Relaxed structures: Mg5ZnO6

In Mg5ZnO6, every Zn atom was replaced by Cd or Hg. Each began in the structure of Mg5ZnO6, and the atoms and the lattice relaxed within its symmetry.

Mg5ZnO6 (Amm2), relaxed in r2SCAN (VASP):
{"group": "Amm2", "cell": {"a": 4.203, "b": 3.481, "c": 18.064}, "sites": [["Mg", "2a", 0, 0, 0.2222], ["Mg", "2a", 0, 0, 0.5554], ["Mg", "2a", 0, 0, 0.8891], ["Mg", "2b", 0.5, 0, 0.1112], ["Mg", "2b", 0.5, 0, 0.7771], ["O", "2a", 0, 0, 0.1109], ["O", "2a", 0, 0, 0.4446], ["O", "2a", 0, 0, 0.7776], ["O", "2b", 0.5, 0, 0.222], ["O", "2b", 0.5, 0, 0.5571], ["O", "2b", 0.5, 0, 0.8877], ["Zn", "2b", 0.5, 0, 0.4451]]}

Mg5ZnO6 (Amm2), relaxed in BLYP+D3(BJ) (SIESTA):
{"group": "Amm2", "cell": {"a": 4.245, "b": 3.497, "c": 18.083}, "sites": [["Mg", "2a", 0, 0, 0.1106], ["Mg", "2a", 0, 0, 0.4446], ["Mg", "2a", 0, 0, 0.7778], ["Mg", "2b", 0.5, 0, 0.2231], ["Mg", "2b", 0.5, 0, 0.889], ["O", "2a", 0, 0, 0.2224], ["O", "2a", 0, 0, 0.5555], ["O", "2a", 0, 0, 0.8893], ["O", "2b", 0.5, 0, 0.1122], ["O", "2b", 0.5, 0, 0.4427], ["O", "2b", 0.5, 0, 0.7779], ["Zn", "2b", 0.5, 0, 0.555]]}

Mg5CdO6 (Amm2), relaxed in r2SCAN (VASP):
{"group": "Amm2", "cell": {"a": 4.314, "b": 3.523, "c": 18.626}, "sites": [["Cd", "2b", 0.5, 0, 0.4483], ["Mg", "2a", 0, 0, 0.2214], ["Mg", "2a", 0, 0, 0.5607], ["Mg", "2a", 0, 0, 0.883], ["Mg", "2b", 0.5, 0, 0.1155], ["Mg", "2b", 0.5, 0, 0.7721], ["O", "2a", 0, 0, 0.1127], ["O", "2a", 0, 0, 0.4464], ["O", "2a", 0, 0, 0.774], ["O", "2b", 0.5, 0, 0.2215], ["O", "2b", 0.5, 0, 0.5676], ["O", "2b", 0.5, 0, 0.8768]]}

Mg5CdO6 (Amm2), relaxed in PBEsol (VASP):
{"group": "Amm2", "cell": {"a": 4.321, "b": 3.537, "c": 18.623}, "sites": [["Cd", "2b", 0.5, 0, 0.5519], ["Mg", "2a", 0, 0, 0.1164], ["Mg", "2a", 0, 0, 0.4398], ["Mg", "2a", 0, 0, 0.7785], ["Mg", "2b", 0.5, 0, 0.2277], ["Mg", "2b", 0.5, 0, 0.8849], ["O", "2a", 0, 0, 0.2258], ["O", "2a", 0, 0, 0.5537], ["O", "2a", 0, 0, 0.8875], ["O", "2b", 0.5, 0, 0.1225], ["O", "2b", 0.5, 0, 0.4329], ["O", "2b", 0.5, 0, 0.7784]]}

Mg5CdO6 (Amm2), relaxed in BLYP+D3(BJ) (SIESTA):
{"group": "Amm2", "cell": {"a": 4.364, "b": 3.537, "c": 18.67}, "sites": [["Cd", "2b", 0.5, 0, 0.4483], ["Mg", "2a", 0, 0, 0.2215], ["Mg", "2a", 0, 0, 0.5601], ["Mg", "2a", 0, 0, 0.8835], ["Mg", "2b", 0.5, 0, 0.1154], ["Mg", "2b", 0.5, 0, 0.772], ["O", "2a", 0, 0, 0.1125], ["O", "2a", 0, 0, 0.4464], ["O", "2a", 0, 0, 0.7741], ["O", "2b", 0.5, 0, 0.2215], ["O", "2b", 0.5, 0, 0.5676], ["O", "2b", 0.5, 0, 0.877]]}

Mg5HgO6 (Amm2), relaxed in PBEsol (VASP):
{"group": "Amm2", "cell": {"a": 4.338, "b": 3.551, "c": 18.886}, "sites": [["Hg", "2b", 0.5, 0, 0.5493], ["Mg", "2a", 0, 0, 0.1188], ["Mg", "2a", 0, 0, 0.4379], ["Mg", "2a", 0, 0, 0.7789], ["Mg", "2b", 0.5, 0, 0.2296], ["Mg", "2b", 0.5, 0, 0.8835], ["O", "2a", 0, 0, 0.2273], ["O", "2a", 0, 0, 0.5544], ["O", "2a", 0, 0, 0.887], ["O", "2b", 0.5, 0, 0.1264], ["O", "2b", 0.5, 0, 0.4281], ["O", "2b", 0.5, 0, 0.7788]]}

Mg5HgO6 (Amm2), relaxed in BLYP+D3(BJ) (SIESTA):
{"group": "Amm2", "cell": {"a": 4.393, "b": 3.546, "c": 18.909}, "sites": [["Hg", "2b", 0.5, 0, 0.549], ["Mg", "2a", 0, 0, 0.1187], ["Mg", "2a", 0, 0, 0.4385], ["Mg", "2a", 0, 0, 0.7791], ["Mg", "2b", 0.5, 0, 0.2297], ["Mg", "2b", 0.5, 0, 0.8831], ["O", "2a", 0, 0, 0.2273], ["O", "2a", 0, 0, 0.5541], ["O", "2a", 0, 0, 0.8872], ["O", "2b", 0.5, 0, 0.1267], ["O", "2b", 0.5, 0, 0.4279], ["O", "2b", 0.5, 0, 0.7788]]}

Mg5CdO6 (Amm2), held on the lattice of Mg5ZnO6, relaxed in r2SCAN (VASP):
{"group": "Amm2", "cell": {"a": 4.203, "b": 3.481, "c": 18.064}, "sites": [["Cd", "2b", 0.5, 0, 0.4485], ["Mg", "2a", 0, 0, 0.2218], ["Mg", "2a", 0, 0, 0.5609], ["Mg", "2a", 0, 0, 0.8832], ["Mg", "2b", 0.5, 0, 0.1152], ["Mg", "2b", 0.5, 0, 0.7711], ["O", "2a", 0, 0, 0.1119], ["O", "2a", 0, 0, 0.4462], ["O", "2a", 0, 0, 0.7731], ["O", "2b", 0.5, 0, 0.2222], ["O", "2b", 0.5, 0, 0.5692], ["O", "2b", 0.5, 0, 0.8768]]}

Mg5CdO6 (Amm2), held on the lattice of Mg5ZnO6, relaxed in PBEsol (VASP):
{"group": "Amm2", "cell": {"a": 4.216, "b": 3.492, "c": 18.1}, "sites": [["Cd", "2b", 0.5, 0, 0.5517], ["Mg", "2a", 0, 0, 0.1162], ["Mg", "2a", 0, 0, 0.4395], ["Mg", "2a", 0, 0, 0.7782], ["Mg", "2b", 0.5, 0, 0.2287], ["Mg", "2b", 0.5, 0, 0.8852], ["O", "2a", 0, 0, 0.2265], ["O", "2a", 0, 0, 0.5539], ["O", "2a", 0, 0, 0.8882], ["O", "2b", 0.5, 0, 0.1226], ["O", "2b", 0.5, 0, 0.4315], ["O", "2b", 0.5, 0, 0.7779]]}

Mg5CdO6 (Amm2), held on the lattice of Mg5ZnO6, relaxed in BLYP+D3(BJ) (SIESTA):
{"group": "Amm2", "cell": {"a": 4.245, "b": 3.497, "c": 18.083}, "sites": [["Cd", "2b", 0.5, 0, 0.5515], ["Mg", "2a", 0, 0, 0.1164], ["Mg", "2a", 0, 0, 0.4393], ["Mg", "2a", 0, 0, 0.7782], ["Mg", "2b", 0.5, 0, 0.2291], ["Mg", "2b", 0.5, 0, 0.8849], ["O", "2a", 0, 0, 0.2269], ["O", "2a", 0, 0, 0.5539], ["O", "2a", 0, 0, 0.8883], ["O", "2b", 0.5, 0, 0.123], ["O", "2b", 0.5, 0, 0.4307], ["O", "2b", 0.5, 0, 0.7777]]}
